Crystal record: In2Ga2AlAs5 (Imm2)

The starting structure is that of GaAs (F-43m), with 1/5 of the Ga replaced by Al and 2/5 of the Ga replaced by In in one ordered arrangement.

Method
PBEsol: plane-wave DFT (VASP), gave the structure
PET-OMAD-S: machine-learned potential, relaxed for itself

Computing times, on virtual CPUs of a shared server
Method | k-points | One run
PBEsol (VASP) | 6×6×6 | 5.4 min on 1 CPU
PET-OMAD-S | n/a | under 1 s on 1 CPU
One run is the wall time to compute the 10-atom cell from scratch, at fixed geometry with those k-points, plus any analysis of its bands, orbitals and charges, which differs between methods.

Structure
The crystal is orthorhombic (Imm2). Its primitive cell in extended XYZ format, in Å:
10
Lattice="0 -4.1224 0 -4.1268 0 0 2.0634 -2.0612 -14.6063" pbc="T T T"
Al 0 -4.122 -11.765
Ga -2.063 -2.061 -14.523
Ga 0 -4.122 -5.842
As -2.063 -4.122 -4.479
As 0 -2.061 -7.209
As -2.063 -4.122 -10.409
As 0 -2.061 -13.142
As 0 -2.061 -1.282
In -2.063 -2.061 -2.878
In -2.063 -2.061 -8.805

Al has 4 As at 2.47 to 2.48 Å; In has 4 As at 2.61 Å; Ga has 4 As at 2.47 to 2.48 Å.

Stability
At 0 K, PBEsol finds no imaginary vibration at the zone centre.

Properties
Property | PBEsol | PET-OMAD-S
Band gap (eV) | 0.19 | n/a
Formation energy (eV/atom) | −0.271 | −0.273
Volume per atom (Å³) | 24.85 | 24.88
Bulk modulus (GPa) | 64 | 60
Shear modulus (GPa) | 34 | 30
Highest TO phonon at Γ (cm⁻¹) | 359 | 356

The PBEsol gap is so narrow that the bands may be crossed or inverted.